Computed properties of Gd2Fe2O3Se2 (I4/mmm)

This crystal was modelled from Pr2Fe2O3Se2 (I4/mmm) by replacing Pr by Gd.

Method
PBEsol: plane-wave DFT, gave the structure
MACE-MPA-0: machine-learned potential, relaxed for itself
r2SCAN: meta-GGA DFT, relaxed for itself

Computing times, on virtual CPUs of a shared Intel Xeon server
Method | k-points | One run
PBEsol | 8×8×8 | 78 s on 4 CPUs
r2SCAN | 8×8×8 | 1.8 min on 4 CPUs
HSE06 | 8×8×8 | 6.3 min on 16 CPUs
MACE-MPA-0 | n/a | under 1 s on 1 CPU
PBEsol+DMFT (w2dynamics) | 10×10×10 | not given
One run is the wall time to compute the 9-atom cell from scratch, at fixed geometry with those k-points, plus any analysis of its bands, orbitals and charges, which differs between methods. DMFT's k-points and times are for primitive cells, which can have fewer atoms, and one run covers its bands and all the iterations of its loop.

PBEsol: Without U the 4f levels lie too near the Fermi level. r2SCAN: Without U the 4f levels lie too near the Fermi level. The density of states is a broadened average over interpolated bands, and can be 20% or more from the value at the Fermi level itself. Bulk Gd2Fe2O3Se2 was computed with parallel spins. At its relaxed geometry under PBEsol, the lower of two antiparallel starts ends within 15 meV per magnetic atom, so the true order is left open.

Structure
The crystal is tetragonal (I4/mmm). Its primitive cell in POSCAR format:
Gd2Fe2O3Se2
1.0
0 -3.8806 0
-3.8806 0 0
1.9403 -1.9403 -9.126
O Fe Se Gd
3 2 2 2
Direct
0 0 0
0.75 0.75 0.5
0.25 0.25 0.5
0.5 0 0
0 0.5 0
0.4018 0.5982 0.1964
0.5982 0.4018 0.8036
0.187 0.813 0.6261
0.813 0.187 0.3739

Properties
Formation energy (eV/atom): PBEsol gives −1.949, r2SCAN gives −2.199
Spin moment per atom (μB): PBEsol gives 2.30, r2SCAN gives 2.44
Volume per atom (Å³): PBEsol gives 15.27, MACE-MPA-0 gives 17.14, r2SCAN gives 16.21
Bulk modulus (GPa): MACE-MPA-0 gives 84
Density of states at E_F (states/eV per atom): PBEsol gives 0.56, r2SCAN gives 0.23

It has no band gap in PBEsol, and the states at the Fermi level are mainly Fe d. Dynamical mean-field theory (PBEsol+DMFT in w2dynamics; U = 7.2 eV and J = 0.82 eV on Fe d; a static U of 8 eV on O p and 3 eV on Se p; no 4f states) describes the paramagnet at 600 K. Such results depend on U and J, and a gap is typically 0.6 eV off. The paramagnet is an insulator, whose states are 84% Fe d just below the gap and 75% just above. It has a gap of about 1.8 eV and unscreened d moments of up to 3.7 μB.

Stability
At 0 K, MACE-MPA-0 finds no imaginary vibration in a supercell of 36 atoms.